Relaxed structures: MgPtCuGa

In MgPtCuGa, every Pt atom was replaced by Pd, Ir or Au. Each began in the structure of MgPtCuGa, and the atoms and the lattice relaxed within its symmetry.

MgPtCuGa (F-43m), relaxed in SG4 (VASP):
{"group": "F-43m", "cell": {"a": 6.123}, "sites": [["Cu", "4d", 0.25, 0.25, 0.75], ["Ga", "4b", 0, 0, 0.5], ["Mg", "4a", 0, 0, 0], ["Pt", "4c", 0.25, 0.25, 0.25]]}

MgPtCuGa (F-43m), relaxed in rVV10+SOC (our DFT code):
{"group": "F-43m", "cell": {"a": 6.244}, "sites": [["Cu", "4d", 0.25, 0.25, 0.75], ["Ga", "4b", 0, 0, 0.5], ["Mg", "4a", 0, 0, 0], ["Pt", "4c", 0.25, 0.25, 0.25]]}

MgPtCuGa (F-43m), relaxed in revTPSS (VASP):
{"group": "F-43m", "cell": {"a": 6.12}, "sites": [["Cu", "4d", 0.25, 0.25, 0.75], ["Ga", "4b", 0, 0, 0.5], ["Mg", "4a", 0, 0, 0], ["Pt", "4c", 0.25, 0.25, 0.25]]}

MgPtCuGa (F-43m), relaxed in HSE12s (our DFT code):
{"group": "F-43m", "cell": {"a": 6.167}, "sites": [["Cu", "4d", 0.25, 0.25, 0.75], ["Ga", "4b", 0, 0, 0.5], ["Mg", "4a", 0, 0, 0], ["Pt", "4c", 0.25, 0.25, 0.25]]}

MgPtCuGa (F-43m), relaxed in BLYP (SIESTA):
{"group": "F-43m", "cell": {"a": 6.31}, "sites": [["Cu", "4d", 0.25, 0.25, 0.75], ["Ga", "4b", 0, 0, 0.5], ["Mg", "4a", 0, 0, 0], ["Pt", "4c", 0.25, 0.25, 0.25]]}

MgPdCuGa (F-43m), relaxed in SG4 (VASP):
{"group": "F-43m", "cell": {"a": 6.114}, "sites": [["Cu", "4d", 0.25, 0.25, 0.75], ["Ga", "4b", 0, 0, 0.5], ["Mg", "4a", 0, 0, 0], ["Pd", "4c", 0.25, 0.25, 0.25]]}

MgPdCuGa (F-43m), relaxed in rVV10+SOC (our DFT code):
{"group": "F-43m", "cell": {"a": 6.234}, "sites": [["Cu", "4d", 0.25, 0.25, 0.75], ["Ga", "4b", 0, 0, 0.5], ["Mg", "4a", 0, 0, 0], ["Pd", "4c", 0.25, 0.25, 0.25]]}

MgPdCuGa (F-43m), relaxed in revTPSS (VASP):
{"group": "F-43m", "cell": {"a": 6.111}, "sites": [["Cu", "4d", 0.25, 0.25, 0.75], ["Ga", "4b", 0, 0, 0.5], ["Mg", "4a", 0, 0, 0], ["Pd", "4c", 0.25, 0.25, 0.25]]}

MgPdCuGa (F-43m), relaxed in HSE06 (our DFT code):
{"group": "F-43m", "cell": {"a": 6.168}, "sites": [["Cu", "4d", 0.25, 0.25, 0.75], ["Ga", "4b", 0, 0, 0.5], ["Mg", "4a", 0, 0, 0], ["Pd", "4c", 0.25, 0.25, 0.25]]}

MgPdCuGa (F-43m), relaxed in HSE12s (our DFT code):
{"group": "F-43m", "cell": {"a": 6.172}, "sites": [["Cu", "4d", 0.25, 0.25, 0.75], ["Ga", "4b", 0, 0, 0.5], ["Mg", "4a", 0, 0, 0], ["Pd", "4c", 0.25, 0.25, 0.25]]}

MgPdCuGa (F-43m), relaxed in BLYP (SIESTA):
{"group": "F-43m", "cell": {"a": 6.309}, "sites": [["Cu", "4d", 0.25, 0.25, 0.75], ["Ga", "4b", 0, 0, 0.5], ["Mg", "4a", 0, 0, 0], ["Pd", "4c", 0.25, 0.25, 0.25]]}

MgIrCuGa (F-43m), relaxed in PBEsol (VASP):
{"group": "F-43m", "cell": {"a": 6.064}, "sites": [["Cu", "4d", 0.25, 0.25, 0.75], ["Ga", "4b", 0, 0, 0.5], ["Ir", "4c", 0.25, 0.25, 0.25], ["Mg", "4a", 0, 0, 0]]}

MgIrCuGa (F-43m), relaxed in SG4 (VASP):
{"group": "F-43m", "cell": {"a": 6.063}, "sites": [["Cu", "4d", 0.25, 0.25, 0.75], ["Ga", "4b", 0, 0, 0.5], ["Ir", "4c", 0.25, 0.25, 0.25], ["Mg", "4a", 0, 0, 0]]}

MgIrCuGa (F-43m), relaxed in rVV10+SOC (our DFT code):
{"group": "F-43m", "cell": {"a": 6.177}, "sites": [["Cu", "4d", 0.25, 0.25, 0.75], ["Ga", "4b", 0, 0, 0.5], ["Ir", "4c", 0.25, 0.25, 0.25], ["Mg", "4a", 0, 0, 0]]}

MgIrCuGa (F-43m), relaxed in revTPSS (VASP):
{"group": "F-43m", "cell": {"a": 6.058}, "sites": [["Cu", "4d", 0.25, 0.25, 0.75], ["Ga", "4b", 0, 0, 0.5], ["Ir", "4c", 0.25, 0.25, 0.25], ["Mg", "4a", 0, 0, 0]]}

MgIrCuGa (F-43m), relaxed in HSE06 (our DFT code):
{"group": "F-43m", "cell": {"a": 6.099}, "sites": [["Cu", "4d", 0.25, 0.25, 0.75], ["Ga", "4b", 0, 0, 0.5], ["Ir", "4c", 0.25, 0.25, 0.25], ["Mg", "4a", 0, 0, 0]]}

MgIrCuGa (F-43m), relaxed in HSE12s (our DFT code):
{"group": "F-43m", "cell": {"a": 6.094}, "sites": [["Cu", "4d", 0.25, 0.25, 0.75], ["Ga", "4b", 0, 0, 0.5], ["Ir", "4c", 0.25, 0.25, 0.25], ["Mg", "4a", 0, 0, 0]]}

MgIrCuGa (F-43m), relaxed in BLYP (SIESTA):
{"group": "F-43m", "cell": {"a": 6.226}, "sites": [["Cu", "4d", 0.25, 0.25, 0.75], ["Ga", "4b", 0, 0, 0.5], ["Ir", "4c", 0.25, 0.25, 0.25], ["Mg", "4a", 0, 0, 0]]}

MgAuCuGa (F-43m), unstable to distortion according to a learned potential, relaxed in PBEsol (VASP):
{"group": "F-43m", "cell": {"a": 6.248}, "sites": [["Au", "4c", 0.25, 0.25, 0.25], ["Cu", "4d", 0.25, 0.25, 0.75], ["Ga", "4b", 0, 0, 0.5], ["Mg", "4a", 0, 0, 0]]}

MgAuCuGa (F-43m), unstable to distortion according to a learned potential, relaxed in SG4 (VASP):
{"group": "F-43m", "cell": {"a": 6.244}, "sites": [["Au", "4c", 0.25, 0.25, 0.25], ["Cu", "4d", 0.25, 0.25, 0.75], ["Ga", "4b", 0, 0, 0.5], ["Mg", "4a", 0, 0, 0]]}

MgAuCuGa (F-43m), unstable to distortion according to a learned potential, relaxed in rVV10+SOC (our DFT code):
{"group": "F-43m", "cell": {"a": 6.386}, "sites": [["Au", "4c", 0.25, 0.25, 0.25], ["Cu", "4d", 0.25, 0.25, 0.75], ["Ga", "4b", 0, 0, 0.5], ["Mg", "4a", 0, 0, 0]]}

MgAuCuGa (F-43m), unstable to distortion according to a learned potential, relaxed in revTPSS (VASP):
{"group": "F-43m", "cell": {"a": 6.244}, "sites": [["Au", "4c", 0.25, 0.25, 0.25], ["Cu", "4d", 0.25, 0.25, 0.75], ["Ga", "4b", 0, 0, 0.5], ["Mg", "4a", 0, 0, 0]]}

MgAuCuGa (F-43m), unstable to distortion according to a learned potential, relaxed in HSE06 (our DFT code):
{"group": "F-43m", "cell": {"a": 6.312}, "sites": [["Au", "4c", 0.25, 0.25, 0.25], ["Cu", "4d", 0.25, 0.25, 0.75], ["Ga", "4b", 0, 0, 0.5], ["Mg", "4a", 0, 0, 0]]}

MgAuCuGa (F-43m), unstable to distortion according to a learned potential, relaxed in HSE12s (our DFT code):
{"group": "F-43m", "cell": {"a": 6.319}, "sites": [["Au", "4c", 0.25, 0.25, 0.25], ["Cu", "4d", 0.25, 0.25, 0.75], ["Ga", "4b", 0, 0, 0.5], ["Mg", "4a", 0, 0, 0]]}

MgAuCuGa (F-43m), unstable to distortion according to a learned potential, relaxed in BLYP (SIESTA):
{"group": "F-43m", "cell": {"a": 6.479}, "sites": [["Au", "4c", 0.25, 0.25, 0.25], ["Cu", "4d", 0.25, 0.25, 0.75], ["Ga", "4b", 0, 0, 0.5], ["Mg", "4a", 0, 0, 0]]}
